Relaxed structures: Zr8NO3

One point defect at a time was put into Zr8NO3: Zr vacancy (site 1 of 3); Zr vacancy (site 2 of 3); C interstitial. The perfect cell has 36 atoms. Its lattice was held, and the atoms relaxed.

Zr8NO3 (C2/m), relaxed in r2SCAN:
{"group": "C2/m", "cell": {"a": 10.38, "b": 6.573, "c": 7.7, "beta": 132.37}, "sites": [["N", "2b", 0, 0.5, 0], ["O", "2a", 0, 0, 0], ["O", "4f", 0.25, 0.25, 0.5], ["Zr", "4i", 0.2036, 0.5, 0.6668], ["Zr", "4i", 0.2099, 0, 0.672], ["Zr", "8j", 0.0429, 0.2539, 0.8349]]}

Zr8NO3 (C2/m), relaxed in PBEsol:
{"group": "C2/m", "cell": {"a": 10.237, "b": 6.539, "c": 7.632, "beta": 132.11}, "sites": [["N", "2b", 0, 0.5, 0], ["O", "2a", 0, 0, 0], ["O", "4f", 0.25, 0.25, 0.5], ["Zr", "4i", 0.2063, 0.5, 0.6666], ["Zr", "4i", 0.212, 0, 0.6715], ["Zr", "8j", 0.0414, 0.2538, 0.8349]]}

Zr8NO3 (C2/m), relaxed in r2SCAN+D3(BJ)-ATM:
{"group": "C2/m", "cell": {"a": 10.354, "b": 6.557, "c": 7.68, "beta": 132.37}, "sites": [["N", "2b", 0, 0.5, 0], ["O", "2a", 0, 0, 0], ["O", "4f", 0.25, 0.25, 0.5], ["Zr", "4i", 0.2034, 0.5, 0.6669], ["Zr", "4i", 0.2095, 0, 0.6719], ["Zr", "8j", 0.0431, 0.2538, 0.8349]]}

A neutral Zr vacancy (site 1 of 3) in Zr8NO3 (C2/m), 36-atom cell, relaxed in r2SCAN:
35
Lattice="-5.1854 0 5.6918 5.1943 0 5.6855 5.1898 9.8598 -0.0032" pbc="T T T"
O -0.032 0 0.15
Zr 3.907 8.164 0.967
Zr 1.347 3.303 1.847
Zr 1.338 0 1.945
O 0.064 1.746 2.812
O 5.171 4.948 2.842
O 5.254 8.114 2.808
Zr 3.83 6.621 3.749
Zr -1.36 3.239 3.752
Zr 3.87 3.277 3.808
Zr 1.272 1.584 4.738
Zr 1.292 4.94 4.735
Zr 6.482 4.92 4.731
Zr 6.462 8.276 4.735
Zr 1.25 8.201 4.78
O 5.181 6.606 5.649
O -0.009 3.254 5.652
N 5.186 3.286 5.683
N -0.004 6.574 5.687
N 0.122 0 5.809
Zr -1.296 1.564 6.614
Zr -1.279 4.944 6.611
Zr 3.911 4.916 6.608
Zr 3.894 8.295 6.611
Zr 3.911 1.696 6.655
Zr 1.352 6.557 7.536
Zr 1.309 0 7.631
Zr 1.354 3.277 7.568
Zr 6.544 6.583 7.565
O -0.03 1.71 8.48
O 5.176 4.912 8.531
O 5.16 8.15 8.477
Zr -1.285 0 9.503
Zr 3.874 6.583 9.497
Zr 1.255 1.659 10.469

A neutral Zr vacancy (site 1 of 3) in Zr8NO3 (C2/m), 36-atom cell, relaxed in PBEsol:
35
Lattice="-5.1144 0 5.6649 5.1229 0 5.6583 5.1187 9.8086 -0.0033" pbc="T T T"
O -0.027 0 0.104
Zr 3.872 8.129 0.967
Zr 1.303 3.285 1.838
Zr 1.285 0 1.927
O 0.056 1.704 2.805
O 5.103 4.923 2.828
O 5.175 8.104 2.801
Zr -1.3 3.22 3.737
Zr 3.818 6.588 3.733
Zr 3.841 3.263 3.789
Zr 1.235 1.577 4.712
Zr 1.255 4.914 4.714
Zr 6.374 4.894 4.71
Zr 6.354 8.231 4.709
Zr 1.224 8.151 4.754
O -0.007 3.24 5.634
O 5.111 6.568 5.631
N 5.115 3.266 5.652
N -0.003 6.542 5.656
N 0.104 0 5.77
Zr -1.255 1.561 6.584
Zr 3.876 1.679 6.629
Zr -1.244 4.92 6.582
Zr 3.875 4.888 6.579
Zr 3.863 8.248 6.581
Zr 1.307 3.261 7.534
Zr 1.307 6.524 7.5
Zr 6.426 6.547 7.531
Zr 1.286 0 7.592
O -0.026 1.677 8.453
O 5.107 4.886 8.49
O 5.092 8.132 8.45
Zr -1.265 0 9.457
Zr 3.845 6.546 9.451
Zr 1.229 1.657 10.415

A neutral Zr vacancy (site 1 of 3) in Zr8NO3 (C2/m), 36-atom cell, relaxed in r2SCAN+D3(BJ)-ATM:
35
Lattice="-5.1722 0 5.6772 5.1819 0 5.6716 5.177 9.8349 -0.0028" pbc="T T T"
O -0.033 0 0.148
Zr 3.896 8.143 0.964
Zr 1.346 3.294 1.843
Zr 1.334 0 1.94
O 0.063 1.739 2.809
O 5.16 4.935 2.836
O 5.24 8.096 2.806
Zr -1.358 3.229 3.743
Zr 3.819 6.605 3.74
Zr 3.859 3.269 3.799
Zr 1.271 1.581 4.726
Zr 1.293 4.929 4.724
Zr 6.471 4.906 4.721
Zr 6.448 8.254 4.723
Zr 1.25 8.181 4.766
O -0.008 3.247 5.638
O 5.169 6.588 5.635
N 5.174 3.277 5.669
N -0.003 6.558 5.672
N 0.121 0 5.793
Zr -1.295 1.561 6.596
Zr 3.9 1.692 6.638
Zr -1.275 4.932 6.597
Zr 3.902 4.903 6.594
Zr 3.882 8.274 6.593
Zr 1.353 3.27 7.549
Zr 1.351 6.541 7.517
Zr 6.53 6.565 7.546
Zr 1.309 0 7.61
O -0.03 1.703 8.459
O 5.164 4.899 8.51
O 5.148 8.132 8.457
Zr -1.287 0 9.477
Zr 3.864 6.566 9.474
Zr 1.255 1.654 10.441

A neutral Zr vacancy (site 2 of 3) in Zr8NO3 (C2/m), 36-atom cell, relaxed in r2SCAN:
35
Lattice="-5.1854 0 5.6918 5.1943 0 5.6855 5.1898 9.8598 -0.0032" pbc="T T T"
Zr 3.917 8.226 0.956
Zr 1.313 3.259 1.909
O -0.056 1.747 2.888
O 0.023 4.912 2.851
O 5.133 8.112 2.885
Zr -1.279 0 3.772
Zr -1.383 3.305 3.812
Zr 3.881 3.278 3.842
Zr 3.806 6.554 3.809
Zr 1.293 1.644 4.711
Zr 1.29 8.244 4.741
Zr 6.483 8.216 4.708
Zr 6.481 4.885 4.767
Zr 1.291 4.975 4.77
N 0.027 0 5.57
O 5.091 0 5.582
N 5.212 3.244 5.72
O 0.01 3.265 5.681
N 0.022 6.616 5.724
O 5.2 6.595 5.678
Zr -1.238 1.61 6.592
Zr 3.922 1.634 6.645
Zr 3.91 4.882 6.639
Zr -1.28 4.978 6.642
Zr 3.952 8.249 6.589
Zr 1.262 0 7.53
Zr 1.365 3.281 7.587
Zr 1.317 6.601 7.598
Zr 6.555 6.579 7.584
O 0.027 4.948 8.539
O 0.037 1.718 8.572
O 5.227 8.142 8.568
Zr -1.305 0 9.426
Zr 3.885 6.582 9.53
Zr 1.295 1.616 10.43

A neutral Zr vacancy (site 2 of 3) in Zr8NO3 (C2/m), 36-atom cell, relaxed in PBEsol:
35
Lattice="-5.1144 0 5.6649 5.1229 0 5.6583 5.1187 9.8086 -0.0033" pbc="T T T"
Zr 3.874 8.179 0.95
Zr 1.266 3.233 1.901
O 0.022 4.886 2.836
O -0.05 1.701 2.859
O 5.069 8.108 2.855
Zr -1.241 0 3.756
Zr -1.334 3.288 3.791
Zr 3.852 3.264 3.819
Zr 3.784 6.52 3.787
Zr 1.255 1.632 4.685
Zr 1.259 4.949 4.748
Zr 6.378 4.859 4.744
Zr 1.256 8.2 4.723
Zr 6.373 8.177 4.682
N 0.025 0 5.566
O 5.027 0 5.572
O 0.01 3.247 5.659
N 5.138 3.228 5.688
N 0.019 6.58 5.692
O 5.128 6.562 5.655
Zr -1.213 1.608 6.561
Zr 3.879 1.63 6.612
Zr -1.242 4.95 6.608
Zr 3.876 4.859 6.605
Zr 3.906 8.2 6.558
Zr 1.233 0 7.497
Zr 1.32 3.266 7.556
Zr 6.438 6.543 7.553
Zr 1.27 6.576 7.563
O 0.032 1.693 8.524
O 0.026 4.923 8.497
O 5.151 8.115 8.52
Zr -1.272 0 9.389
Zr 3.856 6.545 9.481
Zr 1.26 1.608 10.385

A neutral Zr vacancy (site 2 of 3) in Zr8NO3 (C2/m), 36-atom cell, relaxed in r2SCAN+D3(BJ)-ATM:
35
Lattice="-5.1722 0 5.6772 5.1819 0 5.6716 5.177 9.8349 -0.0028" pbc="T T T"
Zr 3.905 8.207 0.955
Zr 1.312 3.25 1.906
O 0.024 4.899 2.843
O -0.055 1.738 2.877
O 5.122 8.097 2.874
Zr -1.279 0 3.761
Zr -1.38 3.296 3.803
Zr 3.87 3.27 3.832
Zr 3.798 6.539 3.801
Zr 1.29 1.64 4.697
Zr 1.289 8.224 4.729
Zr 6.467 8.195 4.694
Zr 6.468 4.873 4.754
Zr 1.291 4.961 4.757
N 0.028 0 5.557
O 5.08 0 5.572
N 5.199 3.237 5.707
O 0.011 3.257 5.668
N 0.022 6.598 5.71
O 5.188 6.578 5.665
Zr -1.239 1.606 6.577
Zr 3.91 1.628 6.629
Zr 3.899 4.872 6.624
Zr -1.278 4.963 6.627
Zr 3.938 8.229 6.574
Zr 1.262 0 7.513
Zr 1.363 3.273 7.567
Zr 1.317 6.585 7.58
Zr 6.541 6.562 7.565
O 0.038 1.712 8.549
O 0.028 4.936 8.518
O 5.215 8.123 8.547
Zr -1.302 0 9.403
Zr 3.874 6.565 9.506
Zr 1.294 1.611 10.404

A neutral C interstitial in Zr8NO3 (C2/m), 36-atom cell, relaxed in r2SCAN:
37
Lattice="-5.1854 0 5.6918 5.1943 0 5.6855 5.1898 9.8598 -0.0032" pbc="T T T"
Zr 3.893 8.187 0.931
Zr 1.322 3.294 1.868
Zr 6.554 9.853 1.894
O 5.182 4.938 2.83
O 0.153 1.641 2.86
O 0.012 4.938 2.856
O 5.204 8.206 2.859
Zr -1.28 0.032 3.788
Zr -1.309 3.246 3.766
Zr 3.872 3.294 3.818
Zr 3.843 6.577 3.783
Zr 6.498 4.905 4.748
Zr 1.328 1.616 4.763
Zr 1.31 4.959 4.752
Zr 1.301 8.187 4.754
Zr 6.498 8.242 4.754
O 5.194 0.016 5.685
O 0.004 3.316 5.689
N 5.194 3.293 5.685
N 0.004 6.574 5.689
O 5.194 6.56 5.685
N 5.194 9.844 5.685
Zr -1.319 1.616 6.614
Zr 3.89 4.905 6.623
Zr -1.301 4.959 6.625
Zr 3.89 8.242 6.617
Zr 3.92 1.66 6.657
Zr 1.289 0.032 7.589
Zr 1.318 3.246 7.611
Zr 1.314 6.575 7.561
Zr 6.546 6.577 7.588
O -0.144 1.641 8.518
C 2.602 1.632 8.531
O 5.184 8.206 8.512
Zr 3.889 6.575 9.502
Zr 3.835 9.853 9.477
Zr 1.283 1.66 10.406

A neutral C interstitial in Zr8NO3 (C2/m), 36-atom cell, relaxed in PBEsol:
37
Lattice="-5.1144 0 5.6649 5.1229 0 5.6583 5.1187 9.8086 -0.0033" pbc="T T T"
Zr 3.856 8.148 0.932
Zr 1.285 3.28 1.854
Zr 6.444 9.797 1.881
O 0.163 1.63 2.849
O 0.01 4.907 2.844
O 5.131 8.171 2.842
Zr -1.244 0.033 3.768
Zr -1.263 3.228 3.752
Zr 3.838 3.28 3.804
Zr 3.82 6.545 3.766
Zr 1.295 1.607 4.744
Zr 1.274 4.937 4.73
Zr 6.389 4.881 4.722
Zr 1.267 8.148 4.727
Zr 6.39 8.195 4.73
O 5.123 0.015 5.658
O 0.004 3.297 5.662
N 5.123 3.272 5.658
N 0.004 6.545 5.662
O 5.123 6.52 5.658
N 5.123 9.795 5.658
Zr -1.287 1.607 6.58
Zr 3.884 1.649 6.632
Zr -1.266 4.937 6.593
Zr 3.857 4.881 6.595
Zr 3.856 8.195 6.586
Zr 1.272 6.538 7.525
Zr 1.253 0.033 7.555
Zr 1.272 3.228 7.571
Zr 6.426 6.545 7.551
O -0.154 1.63 8.474
C 2.566 1.631 8.491
O -0.002 4.907 8.479
O 5.115 8.171 8.475
Zr 3.802 9.797 9.436
Zr 3.859 6.538 9.456
Zr 1.247 1.649 10.35

A neutral C interstitial in Zr8NO3 (C2/m), 36-atom cell, relaxed in r2SCAN+D3(BJ)-ATM:
37
Lattice="-5.1722 0 5.6772 5.1819 0 5.6716 5.177 9.8349 -0.0028" pbc="T T T"
Zr 3.882 8.168 0.93
Zr 1.321 3.286 1.864
Zr 6.54 9.828 1.89
O 0.012 4.926 2.848
O 5.169 4.926 2.824
O 0.152 1.635 2.852
O 5.192 8.186 2.852
Zr -1.277 0.031 3.78
Zr -1.304 3.238 3.76
Zr 3.861 3.286 3.807
Zr 3.833 6.561 3.775
Zr 1.309 4.947 4.739
Zr 6.485 4.892 4.735
Zr 1.3 8.168 4.742
Zr 6.485 8.22 4.742
Zr 1.326 1.612 4.751
O 5.182 0.015 5.672
O 0.005 3.309 5.674
N 5.182 3.286 5.672
O 5.182 6.542 5.672
N 0.005 6.559 5.674
N 5.182 9.819 5.672
Zr -1.316 1.612 6.598
Zr 3.91 1.656 6.64
Zr -1.3 4.947 6.609
Zr 3.879 4.892 6.608
Zr 3.879 8.22 6.601
Zr 1.314 6.558 7.542
Zr 1.287 0.031 7.568
Zr 1.314 3.238 7.589
Zr 6.531 6.561 7.568
O -0.143 1.635 8.497
C 2.596 1.628 8.51
O 5.172 8.186 8.492
Zr 3.878 6.558 9.479
Zr 3.823 9.828 9.453
Zr 1.282 1.656 10.381
